Relaxed structures: Ga2PAs

In Ga2PAs, every Ga atom was replaced by Al or In. Each began in the structure of Ga2PAs, and the atoms and the lattice relaxed within its symmetry.

Al2PAs (R3m), relaxed in PBE:
{"group": "R3m", "cell": {"a": 3.971, "c": 38.919}, "sites": [["Al", "3a", 0, 0, 0.25], ["Al", "3a", 0, 0, 0.5025], ["Al", "3a", 0, 0, 0.75], ["Al", "3a", 0, 0, 0.9975], ["As", "3a", 0, 0, 0.4388], ["As", "3a", 0, 0, 0.6864], ["P", "3a", 0, 0, 0.1886], ["P", "3a", 0, 0, 0.9362]]}

Al2PAs (R3m), held on the lattice of Ga2PAs, relaxed in PBE:
{"group": "R3m", "cell": {"a": 3.977, "c": 38.971}, "sites": [["Al", "3a", 0, 0, 0.25], ["Al", "3a", 0, 0, 0.5025], ["Al", "3a", 0, 0, 0.75], ["Al", "3a", 0, 0, 0.9975], ["As", "3a", 0, 0, 0.4388], ["As", "3a", 0, 0, 0.6864], ["P", "3a", 0, 0, 0.1886], ["P", "3a", 0, 0, 0.9362]]}
